Relaxed structures: NiAgCu5

Films of NiAgCu5 with (100) faces were cut to different thicknesses. Each has the bulk's composition, and bare surfaces. The in-plane lattice was held at the bulk's, and all atoms relaxed.

The (100) surface of NiAgCu5 (I4mm), 3.9 Å film, spin-polarized, relaxed in PBEsol:
21
Lattice="2.6255 0 0 0 24.2963 0 0 0 15.6254" pbc="T T F"
Cu 1.313 22.483 6.249
Ag 1.313 15.899 6.437
Cu 1.313 1.055 6.598
Cu 1.313 5.205 6.641
Cu 1.313 8.688 6.621
Cu 1.313 19.506 6.578
Ni 1.313 12.206 6.699
Ag 0 3.116 7.813
Cu 0 6.952 7.813
Cu 0 10.433 7.813
Cu 0 13.976 7.813
Cu 0 17.807 7.813
Cu 0 21.159 7.813
Ni 0 23.734 7.813
Ni 1.313 12.206 8.926
Cu 1.313 1.055 9.027
Cu 1.313 5.205 8.985
Cu 1.313 8.688 9.005
Cu 1.313 19.506 9.047
Ag 1.313 15.899 9.189
Cu 1.313 22.483 9.376

The (100) surface of NiAgCu5 (I4mm), 5.3 Å film, relaxed in PBEsol:
28
Lattice="2.6255 0 0 0 24.2963 0 0 0 16.9381" pbc="T T F"
Cu 1.313 8.283 6.346
Cu 1.313 19.359 6.405
Cu 1.313 23.052 6.36
Ni 1.313 11.746 6.481
Ag 1.313 15.598 6.516
Cu 1.313 1.24 6.95
Cu 1.313 5.771 6.875
Cu 0 21.255 7.382
Cu 0 13.531 7.545
Ag 0 3.508 7.623
Cu 0 9.974 7.555
Cu 0 17.624 7.627
Cu 0 7.404 8.173
Ni 0 23.877 8.17
Ni 1.313 11.729 8.768
Cu 1.313 19.552 8.765
Cu 1.313 5.476 9.312
Ag 1.313 15.656 9.316
Cu 1.313 1.383 9.393
Cu 1.313 22.122 9.383
Cu 1.313 9.107 9.556
Cu 0 13.388 9.988
Cu 0 17.919 10.064
Ag 0 3.45 10.422
Cu 0 7.211 10.533
Ni 0 23.894 10.457
Cu 0 10.904 10.579
Cu 0 20.432 10.592

The (100) surface of NiAgCu5 (I4mm), 6.6 Å film, relaxed in PBEsol:
35
Lattice="2.6255 0 0 0 24.2963 0 0 0 18.2508" pbc="T T F"
Cu 1.313 22.746 6.309
Ag 1.313 15.922 6.408
Cu 1.313 19.188 6.487
Cu 1.313 1.074 6.619
Cu 1.313 5.284 6.703
Cu 1.313 8.743 6.713
Ni 1.313 12.145 6.761
Cu 0 21 7.428
Ag 0 3.185 7.633
Cu 0 13.899 7.747
Cu 0 6.978 7.86
Cu 0 10.472 7.87
Cu 0 17.751 7.891
Ni 0 23.871 7.932
Cu 1.313 1.322 9.125
Cu 1.313 5.152 9.125
Cu 1.313 8.72 9.125
Ni 1.313 12.239 9.125
Ag 1.313 15.76 9.125
Cu 1.313 19.579 9.125
Cu 1.313 22.191 9.125
Ni 0 23.871 10.318
Cu 0 6.978 10.39
Cu 0 10.472 10.381
Cu 0 17.751 10.36
Cu 0 13.899 10.503
Ag 0 3.185 10.617
Cu 0 21 10.823
Cu 1.313 5.284 11.548
Cu 1.313 8.743 11.537
Ni 1.313 12.145 11.489
Cu 1.313 1.074 11.631
Ag 1.313 15.922 11.843
Cu 1.313 19.188 11.764
Cu 1.313 22.746 11.942
